Relaxed structures: HfZr2NbN4

In HfZr2NbN4, every Hf atom was replaced by Ti or Ta. Each began in the structure of HfZr2NbN4, and the atoms and the lattice relaxed within its symmetry.

HfZr2NbN4 (P-6m2), relaxed in LDA (Quantum ESPRESSO):
{"group": "P-6m2", "cell": {"a": 3.076, "c": 10.84}, "sites": [["Hf", "1b", 0, 0, 0.5], ["N", "2i", "2/3", "1/3", 0.1196], ["N", "2i", "2/3", "1/3", 0.3769], ["Nb", "1a", 0, 0, 0], ["Zr", "2h", "1/3", "2/3", 0.2512]]}

HfZr2NbN4 (P-6m2), relaxed in r2SCAN (our DFT code):
{"group": "P-6m2", "cell": {"a": 3.116, "c": 11.001}, "sites": [["Hf", "1b", 0, 0, 0.5], ["N", "2i", "2/3", "1/3", 0.12], ["N", "2i", "2/3", "1/3", 0.3775], ["Nb", "1a", 0, 0, 0], ["Zr", "2h", "1/3", "2/3", 0.2515]]}

TiZr2NbN4 (P-6m2), relaxed in LDA (Quantum ESPRESSO):
{"group": "P-6m2", "cell": {"a": 3.027, "c": 10.685}, "sites": [["N", "2i", "2/3", "1/3", 0.1221], ["N", "2i", "2/3", "1/3", 0.3842], ["Nb", "1a", 0, 0, 0], ["Ti", "1b", 0, 0, 0.5], ["Zr", "2h", "1/3", "2/3", 0.2573]]}

TaZr2NbN4 (P-6m2), relaxed in PBEsol (our DFT code):
{"group": "P-6m2", "cell": {"a": 3.04, "c": 11.034}, "sites": [["N", "2i", "2/3", "1/3", 0.1198], ["N", "2i", "2/3", "1/3", 0.3812], ["Nb", "1a", 0, 0, 0], ["Ta", "1b", 0, 0, 0.5], ["Zr", "2h", "1/3", "2/3", 0.2498]]}

TaZr2NbN4 (P-6m2), relaxed in LDA (Quantum ESPRESSO):
{"group": "P-6m2", "cell": {"a": 3.022, "c": 10.968}, "sites": [["N", "2i", "2/3", "1/3", 0.1198], ["N", "2i", "2/3", "1/3", 0.3812], ["Nb", "1a", 0, 0, 0], ["Ta", "1b", 0, 0, 0.5], ["Zr", "2h", "1/3", "2/3", 0.2498]]}

TaZr2NbN4 (P-6m2), relaxed in r2SCAN (our DFT code):
{"group": "P-6m2", "cell": {"a": 3.056, "c": 11.145}, "sites": [["N", "2i", "2/3", "1/3", 0.1198], ["N", "2i", "2/3", "1/3", 0.3817], ["Nb", "1a", 0, 0, 0], ["Ta", "1b", 0, 0, 0.5], ["Zr", "2h", "1/3", "2/3", 0.25]]}

TiZr2NbN4 (P-6m2), held on the lattice of HfZr2NbN4, relaxed in PBEsol (our DFT code):
{"group": "P-6m2", "cell": {"a": 3.097, "c": 10.903}, "sites": [["N", "2i", "2/3", "1/3", 0.1215], ["N", "2i", "2/3", "1/3", 0.3833], ["Nb", "1a", 0, 0, 0], ["Ti", "1b", 0, 0, 0.5], ["Zr", "2h", "1/3", "2/3", 0.257]]}

TiZr2NbN4 (P-6m2), held on the lattice of HfZr2NbN4, relaxed in LDA (Quantum ESPRESSO):
{"group": "P-6m2", "cell": {"a": 3.076, "c": 10.84}, "sites": [["N", "2i", "2/3", "1/3", 0.1217], ["N", "2i", "2/3", "1/3", 0.3835], ["Nb", "1a", 0, 0, 0], ["Ti", "1b", 0, 0, 0.5], ["Zr", "2h", "1/3", "2/3", 0.2572]]}

TiZr2NbN4 (P-6m2), held on the lattice of HfZr2NbN4, relaxed in r2SCAN (our DFT code):
{"group": "P-6m2", "cell": {"a": 3.116, "c": 11.001}, "sites": [["N", "2i", "2/3", "1/3", 0.1219], ["N", "2i", "2/3", "1/3", 0.3834], ["Nb", "1a", 0, 0, 0], ["Ti", "1b", 0, 0, 0.5], ["Zr", "2h", "1/3", "2/3", 0.2571]]}
